Relaxed structures: In4P3Sb

Biaxial strain was applied to In4P3Sb in the (100) plane. Positive strain is tensile. Indices refer to the conventional cell of the ordered crystal (Amm2). On the cubic axes of the simpler crystal in which P and Sb aren't told apart, (100) is of the type {110}. The atoms and the rest of the lattice relaxed, so that the only stress is the imposed one.

In4P3Sb (Amm2), relaxed in SOGGA (VASP):
{"group": "Amm2", "cell": {"a": 4.248, "b": 8.524, "c": 12.048}, "sites": [["In", "2b", 0.5, 0, 0.0148], ["In", "2b", 0.5, 0, 0.4985], ["In", "4d", 0, 0.2361, 0.2438], ["P", "2a", 0, 0, 0.375], ["P", "4e", 0.5, 0.248, 0.6251], ["Sb", "2a", 0, 0, 0.8737]]}

In4P3Sb (Amm2), relaxed in r2SCAN+D4 (our DFT code):
{"group": "Amm2", "cell": {"a": 4.274, "b": 8.564, "c": 12.106}, "sites": [["In", "2b", 0.5, 0, 0.0143], ["In", "2b", 0.5, 0, 0.4985], ["In", "4d", 0, 0.237, 0.244], ["P", "2a", 0, 0, 0.3747], ["P", "4e", 0.5, 0.2482, 0.6252], ["Sb", "2a", 0, 0, 0.8742]]}

In4P3Sb (Amm2), -0.75% biaxial strain in the (100) plane, relaxed in r2SCAN (our DFT code):
{"group": "Amm2", "cell": {"a": 4.311, "b": 8.53, "c": 12.059}, "sites": [["In", "2b", 0.5, 0, 0.0137], ["In", "2b", 0.5, 0, 0.498], ["In", "4d", 0, 0.2371, 0.2434], ["P", "2a", 0, 0, 0.3751], ["P", "4e", 0.5, 0.2481, 0.6257], ["Sb", "2a", 0, 0, 0.8749]]}

In4P3Sb (Amm2), -0.75% biaxial strain in the (100) plane, relaxed in PBEsol (our DFT code):
{"group": "Amm2", "cell": {"a": 4.288, "b": 8.489, "c": 12.001}, "sites": [["In", "2b", 0.5, 0, 0.0142], ["In", "2b", 0.5, 0, 0.498], ["In", "4d", 0, 0.2364, 0.2433], ["P", "2a", 0, 0, 0.3753], ["P", "4e", 0.5, 0.2478, 0.6257], ["Sb", "2a", 0, 0, 0.8745]]}

In4P3Sb (Amm2), -0.75% biaxial strain in the (100) plane, relaxed in SOGGA (VASP):
{"group": "Amm2", "cell": {"a": 4.272, "b": 8.461, "c": 11.957}, "sites": [["In", "2b", 0.5, 0, 0.0144], ["In", "2b", 0.5, 0, 0.4979], ["In", "4d", 0, 0.2361, 0.2432], ["P", "2a", 0, 0, 0.3755], ["P", "4e", 0.5, 0.2475, 0.6257], ["Sb", "2a", 0, 0, 0.8744]]}

In4P3Sb (Amm2), -0.75% biaxial strain in the (100) plane, relaxed in r2SCAN+D4 (our DFT code):
{"group": "Amm2", "cell": {"a": 4.297, "b": 8.5, "c": 12.015}, "sites": [["In", "2b", 0.5, 0, 0.0138], ["In", "2b", 0.5, 0, 0.498], ["In", "4d", 0, 0.237, 0.2434], ["P", "2a", 0, 0, 0.3751], ["P", "4e", 0.5, 0.2478, 0.6257], ["Sb", "2a", 0, 0, 0.8749]]}

In4P3Sb (Amm2), -0.75% biaxial strain in the (100) plane, relaxed in LDA (CP2K):
{"group": "Amm2", "cell": {"a": 4.26, "b": 8.43, "c": 11.916}, "sites": [["In", "2b", 0.5, 0, 0.0138], ["In", "2b", 0.5, 0, 0.498], ["In", "4d", 0, 0.2368, 0.2435], ["P", "2a", 0, 0, 0.3753], ["P", "4e", 0.5, 0.2479, 0.6257], ["Sb", "2a", 0, 0, 0.8746]]}

In4P3Sb (Amm2), +0.75% biaxial strain in the (100) plane, relaxed in r2SCAN (our DFT code):
{"group": "Amm2", "cell": {"a": 4.266, "b": 8.659, "c": 12.242}, "sites": [["In", "2b", 0.5, 0, 0.0148], ["In", "2b", 0.5, 0, 0.4989], ["In", "4d", 0, 0.2369, 0.2446], ["P", "2a", 0, 0, 0.3742], ["P", "4e", 0.5, 0.2488, 0.6247], ["Sb", "2a", 0, 0, 0.8735]]}

In4P3Sb (Amm2), +0.75% biaxial strain in the (100) plane, relaxed in PBEsol (our DFT code):
{"group": "Amm2", "cell": {"a": 4.242, "b": 8.618, "c": 12.183}, "sites": [["In", "2b", 0.5, 0, 0.0151], ["In", "2b", 0.5, 0, 0.4989], ["In", "4d", 0, 0.2367, 0.2445], ["P", "2a", 0, 0, 0.3742], ["P", "4e", 0.5, 0.2485, 0.6247], ["Sb", "2a", 0, 0, 0.8734]]}

In4P3Sb (Amm2), +0.75% biaxial strain in the (100) plane, relaxed in SOGGA (VASP):
{"group": "Amm2", "cell": {"a": 4.226, "b": 8.588, "c": 12.138}, "sites": [["In", "2b", 0.5, 0, 0.0152], ["In", "2b", 0.5, 0, 0.499], ["In", "4d", 0, 0.2362, 0.2445], ["P", "2a", 0, 0, 0.3744], ["P", "4e", 0.5, 0.2484, 0.6246], ["Sb", "2a", 0, 0, 0.8731]]}

In4P3Sb (Amm2), +0.75% biaxial strain in the (100) plane, relaxed in r2SCAN+D4 (our DFT code):
{"group": "Amm2", "cell": {"a": 4.252, "b": 8.629, "c": 12.197}, "sites": [["In", "2b", 0.5, 0, 0.0148], ["In", "2b", 0.5, 0, 0.4989], ["In", "4d", 0, 0.2368, 0.2445], ["P", "2a", 0, 0, 0.3743], ["P", "4e", 0.5, 0.2486, 0.6247], ["Sb", "2a", 0, 0, 0.8735]]}

In4P3Sb (Amm2), +0.75% biaxial strain in the (100) plane, relaxed in LDA (CP2K):
{"group": "Amm2", "cell": {"a": 4.214, "b": 8.558, "c": 12.096}, "sites": [["In", "2b", 0.5, 0, 0.0147], ["In", "2b", 0.5, 0, 0.4989], ["In", "4d", 0, 0.237, 0.2447], ["P", "2a", 0, 0, 0.3742], ["P", "4e", 0.5, 0.2485, 0.6246], ["Sb", "2a", 0, 0, 0.8735]]}

In4P3Sb (Amm2), +1.5% biaxial strain in the (100) plane, relaxed in r2SCAN (our DFT code):
{"group": "Amm2", "cell": {"a": 4.247, "b": 8.724, "c": 12.333}, "sites": [["In", "2b", 0.5, 0, 0.0151], ["In", "2b", 0.5, 0, 0.4992], ["In", "4d", 0, 0.237, 0.2451], ["P", "2a", 0, 0, 0.3738], ["P", "4e", 0.5, 0.2492, 0.6243], ["Sb", "2a", 0, 0, 0.8731]]}

In4P3Sb (Amm2), +1.5% biaxial strain in the (100) plane, relaxed in PBEsol (our DFT code):
{"group": "Amm2", "cell": {"a": 4.222, "b": 8.682, "c": 12.273}, "sites": [["In", "2b", 0.5, 0, 0.0154], ["In", "2b", 0.5, 0, 0.4992], ["In", "4d", 0, 0.2368, 0.245], ["P", "2a", 0, 0, 0.3738], ["P", "4e", 0.5, 0.2488, 0.6243], ["Sb", "2a", 0, 0, 0.8729]]}

In4P3Sb (Amm2), +1.5% biaxial strain in the (100) plane, relaxed in SOGGA (VASP):
{"group": "Amm2", "cell": {"a": 4.204, "b": 8.652, "c": 12.229}, "sites": [["In", "2b", 0.5, 0, 0.0157], ["In", "2b", 0.5, 0, 0.4993], ["In", "4d", 0, 0.2364, 0.245], ["P", "2a", 0, 0, 0.3739], ["P", "4e", 0.5, 0.2487, 0.6242], ["Sb", "2a", 0, 0, 0.8727]]}

In4P3Sb (Amm2), +1.5% biaxial strain in the (100) plane, relaxed in r2SCAN+D4 (our DFT code):
{"group": "Amm2", "cell": {"a": 4.231, "b": 8.693, "c": 12.288}, "sites": [["In", "2b", 0.5, 0, 0.0152], ["In", "2b", 0.5, 0, 0.4993], ["In", "4d", 0, 0.2369, 0.245], ["P", "2a", 0, 0, 0.3738], ["P", "4e", 0.5, 0.2489, 0.6243], ["Sb", "2a", 0, 0, 0.873]]}

In4P3Sb (Amm2), +1.5% biaxial strain in the (100) plane, relaxed in LDA (CP2K):
{"group": "Amm2", "cell": {"a": 4.193, "b": 8.621, "c": 12.186}, "sites": [["In", "2b", 0.5, 0, 0.015], ["In", "2b", 0.5, 0, 0.4993], ["In", "4d", 0, 0.2372, 0.2452], ["P", "2a", 0, 0, 0.3738], ["P", "4e", 0.5, 0.2489, 0.6242], ["Sb", "2a", 0, 0, 0.873]]}

In4P3Sb (Amm2), +1.5% biaxial strain in the (100) plane, other dimensions held, relaxed in r2SCAN (our DFT code):
{"group": "Amm2", "cell": {"a": 4.288, "b": 8.724, "c": 12.333}, "sites": [["In", "2b", 0.5, 0, 0.0146], ["In", "2b", 0.5, 0, 0.4989], ["In", "4d", 0, 0.2371, 0.2447], ["P", "2a", 0, 0, 0.3741], ["P", "4e", 0.5, 0.2493, 0.6247], ["Sb", "2a", 0, 0, 0.8736]]}

In4P3Sb (Amm2), +1.5% biaxial strain in the (100) plane, other dimensions held, relaxed in PBEsol (our DFT code):
{"group": "Amm2", "cell": {"a": 4.264, "b": 8.682, "c": 12.273}, "sites": [["In", "2b", 0.5, 0, 0.0149], ["In", "2b", 0.5, 0, 0.499], ["In", "4d", 0, 0.2369, 0.2447], ["P", "2a", 0, 0, 0.3741], ["P", "4e", 0.5, 0.249, 0.6246], ["Sb", "2a", 0, 0, 0.8734]]}

In4P3Sb (Amm2), +1.5% biaxial strain in the (100) plane, other dimensions held, relaxed in SOGGA (VASP):
{"group": "Amm2", "cell": {"a": 4.248, "b": 8.652, "c": 12.229}, "sites": [["In", "2b", 0.5, 0, 0.0151], ["In", "2b", 0.5, 0, 0.499], ["In", "4d", 0, 0.2365, 0.2446], ["P", "2a", 0, 0, 0.3742], ["P", "4e", 0.5, 0.2488, 0.6246], ["Sb", "2a", 0, 0, 0.8732]]}

In4P3Sb (Amm2), +1.5% biaxial strain in the (100) plane, other dimensions held, relaxed in r2SCAN+D4 (our DFT code):
{"group": "Amm2", "cell": {"a": 4.274, "b": 8.693, "c": 12.288}, "sites": [["In", "2b", 0.5, 0, 0.0147], ["In", "2b", 0.5, 0, 0.499], ["In", "4d", 0, 0.237, 0.2447], ["P", "2a", 0, 0, 0.3741], ["P", "4e", 0.5, 0.2491, 0.6247], ["Sb", "2a", 0, 0, 0.8735]]}

In4P3Sb (Amm2), +1.5% biaxial strain in the (100) plane, other dimensions held, relaxed in LDA (CP2K):
{"group": "Amm2", "cell": {"a": 4.236, "b": 8.621, "c": 12.186}, "sites": [["In", "2b", 0.5, 0, 0.0145], ["In", "2b", 0.5, 0, 0.499], ["In", "4d", 0, 0.2372, 0.2448], ["P", "2a", 0, 0, 0.3741], ["P", "4e", 0.5, 0.249, 0.6246], ["Sb", "2a", 0, 0, 0.8736]]}
